Relaxed structures: Ti9VSi6

One point defect at a time was put into Ti9VSi6: Ti vacancy (site 1 of 4); Ti vacancy (site 2 of 4); O interstitial. The perfect cell has 32 atoms. Its lattice was held, and the atoms relaxed.

Ti9VSi6 (P312), relaxed in r2SCAN:
{"group": "P312", "cell": {"a": 7.413, "c": 5.06}, "sites": [["Si", "6l", 0.0591, 0.33, 0.7561], ["Ti", "1b", 0, 0, 0.5], ["Ti", "1c", "1/3", "2/3", 0], ["Ti", "1d", "1/3", "2/3", 0.5], ["Ti", "6l", 0.4176, 0.0836, 0.2504], ["V", "1a", 0, 0, 0]]}

Ti9VSi6 (P312), relaxed in PBEsol:
{"group": "P312", "cell": {"a": 7.371, "c": 5.02}, "sites": [["Si", "6l", 0.0033, 0.3962, 0.7561], ["Ti", "1d", "1/3", "2/3", 0.5], ["Ti", "1e", "2/3", "1/3", 0], ["Ti", "1f", "2/3", "1/3", 0.5], ["Ti", "6l", 0.2489, 0.0006, 0.2508], ["V", "1c", "1/3", "2/3", 0]]}

Ti9VSi6 (P312), relaxed in r2SCAN+rVV10:
{"group": "P312", "cell": {"a": 7.4, "c": 5.047}, "sites": [["Si", "6l", 0.0033, 0.396, 0.7561], ["Ti", "1d", "1/3", "2/3", 0.5], ["Ti", "1e", "2/3", "1/3", 0], ["Ti", "1f", "2/3", "1/3", 0.5], ["Ti", "6l", 0.2493, 0.0007, 0.2505], ["V", "1c", "1/3", "2/3", 0]]}

A neutral Ti vacancy (site 1 of 4) in Ti9VSi6 (P312), 32-atom cell, spin-polarized, relaxed in r2SCAN:
{"group": "P312", "cell": {"a": 7.413, "c": 10.119}, "sites": [["Si", "6l", 0.0006, 0.3943, 0.6293], ["Si", "6l", 0.0021, 0.3979, 0.1235], ["Ti", "1c", "1/3", "2/3", 0], ["Ti", "1d", "1/3", "2/3", 0.5], ["Ti", "1f", "2/3", "1/3", 0.5], ["Ti", "2i", "2/3", "1/3", 0.237], ["Ti", "6l", 0.0004, 0.2502, 0.3748], ["Ti", "6l", 0.0016, 0.2477, 0.8743], ["V", "2h", "1/3", "2/3", 0.2512]]}

A neutral Ti vacancy (site 1 of 4) in Ti9VSi6 (P312), 32-atom cell, spin-polarized, relaxed in PBEsol:
{"group": "P312", "cell": {"a": 7.371, "c": 10.041}, "sites": [["Si", "6l", 0.0021, 0.3989, 0.1229], ["Si", "6l", 0.3951, 0.0001, 0.6294], ["Ti", "1c", "1/3", "2/3", 0], ["Ti", "1d", "1/3", "2/3", 0.5], ["Ti", "1f", "2/3", "1/3", 0.5], ["Ti", "2i", "2/3", "1/3", 0.2362], ["Ti", "6l", 0.0005, 0.2492, 0.3748], ["Ti", "6l", 0.0018, 0.2466, 0.8745], ["V", "2h", "1/3", "2/3", 0.2515]]}

A neutral Ti vacancy (site 1 of 4) in Ti9VSi6 (P312), 32-atom cell, spin-polarized, relaxed in r2SCAN+rVV10:
{"group": "P312", "cell": {"a": 7.4, "c": 10.094}, "sites": [["Si", "6l", 0.0006, 0.3946, 0.6292], ["Si", "6l", 0.0018, 0.3981, 0.1231], ["Ti", "1c", "1/3", "2/3", 0], ["Ti", "1d", "1/3", "2/3", 0.5], ["Ti", "1f", "2/3", "1/3", 0.5], ["Ti", "2i", "2/3", "1/3", 0.237], ["Ti", "6l", 0.0004, 0.2498, 0.3747], ["Ti", "6l", 0.0017, 0.2472, 0.8743], ["V", "2h", "1/3", "2/3", 0.2511]]}

A neutral Ti vacancy (site 2 of 4) in Ti9VSi6 (P312), 32-atom cell, relaxed in r2SCAN:
{"group": "P312", "cell": {"a": 7.413, "c": 10.119}, "sites": [["Si", "6l", 0.0017, 0.3965, 0.8814], ["Si", "6l", 0.3944, 0.0001, 0.377], ["Ti", "1f", "2/3", "1/3", 0.5], ["Ti", "2h", "1/3", "2/3", 0.2512], ["Ti", "2i", "2/3", "1/3", 0.2365], ["Ti", "6l", 0.0005, 0.2497, 0.6249], ["Ti", "6l", 0.0014, 0.2481, 0.126], ["V", "1c", "1/3", "2/3", 0], ["V", "1d", "1/3", "2/3", 0.5]]}

A neutral Ti vacancy (site 2 of 4) in Ti9VSi6 (P312), 32-atom cell, relaxed in PBEsol:
{"group": "P312", "cell": {"a": 7.371, "c": 10.041}, "sites": [["Si", "6l", 0.0001, 0.3949, 0.377], ["Si", "6l", 0.0007, 0.397, 0.8825], ["Ti", "1f", "2/3", "1/3", 0.5], ["Ti", "2h", "1/3", "2/3", 0.2508], ["Ti", "2i", "2/3", "1/3", 0.2372], ["Ti", "6l", 0.0004, 0.249, 0.6254], ["Ti", "6l", 0.0019, 0.2468, 0.1266], ["V", "1c", "1/3", "2/3", 0], ["V", "1d", "1/3", "2/3", 0.5]]}

A neutral Ti vacancy (site 2 of 4) in Ti9VSi6 (P312), 32-atom cell, relaxed in r2SCAN+rVV10:
{"group": "P312", "cell": {"a": 7.4, "c": 10.094}, "sites": [["Si", "6l", 0.0014, 0.3967, 0.8816], ["Si", "6l", 0.3947, 0, 0.377], ["Ti", "1f", "2/3", "1/3", 0.5], ["Ti", "2h", "1/3", "2/3", 0.2511], ["Ti", "2i", "2/3", "1/3", 0.2366], ["Ti", "6l", 0.0005, 0.2493, 0.625], ["Ti", "6l", 0.0015, 0.2476, 0.1261], ["V", "1c", "1/3", "2/3", 0], ["V", "1d", "1/3", "2/3", 0.5]]}

A neutral O interstitial in Ti9VSi6 (P312), 32-atom cell, relaxed in r2SCAN:
{"group": "P312", "cell": {"a": 7.413, "c": 10.119}, "sites": [["O", "1a", 0, 0, 0], ["Si", "6l", 0.0033, 0.3954, 0.3765], ["Si", "6l", 0.0033, 0.404, 0.8762], ["Ti", "1e", "2/3", "1/3", 0], ["Ti", "1f", "2/3", "1/3", 0.5], ["Ti", "2h", "1/3", "2/3", 0.2509], ["Ti", "2i", "2/3", "1/3", 0.2511], ["Ti", "6l", 0.2406, 0.0005, 0.1224], ["Ti", "6l", 0.2497, 0.0007, 0.6253], ["V", "1c", "1/3", "2/3", 0], ["V", "1d", "1/3", "2/3", 0.5]]}

A neutral O interstitial in Ti9VSi6 (P312), 32-atom cell, relaxed in PBEsol:
{"group": "P312", "cell": {"a": 7.371, "c": 10.041}, "sites": [["O", "1a", 0, 0, 0], ["Si", "6l", 0.0033, 0.3956, 0.3764], ["Si", "6l", 0.0033, 0.4042, 0.8762], ["Ti", "1e", "2/3", "1/3", 0], ["Ti", "1f", "2/3", "1/3", 0.5], ["Ti", "2h", "1/3", "2/3", 0.2508], ["Ti", "2i", "2/3", "1/3", 0.251], ["Ti", "6l", 0.2395, 0.0003, 0.1226], ["Ti", "6l", 0.249, 0.0006, 0.6252], ["V", "1c", "1/3", "2/3", 0], ["V", "1d", "1/3", "2/3", 0.5]]}

A neutral O interstitial in Ti9VSi6 (P312), 32-atom cell, relaxed in r2SCAN+rVV10:
{"group": "P312", "cell": {"a": 7.4, "c": 10.094}, "sites": [["O", "1a", 0, 0, 0], ["Si", "6l", 0.0033, 0.3956, 0.3765], ["Si", "6l", 0.0033, 0.404, 0.8762], ["Ti", "1e", "2/3", "1/3", 0], ["Ti", "1f", "2/3", "1/3", 0.5], ["Ti", "2h", "1/3", "2/3", 0.2509], ["Ti", "2i", "2/3", "1/3", 0.2511], ["Ti", "6l", 0.2405, 0.0005, 0.1226], ["Ti", "6l", 0.2492, 0.0007, 0.6254], ["V", "1c", "1/3", "2/3", 0], ["V", "1d", "1/3", "2/3", 0.5]]}
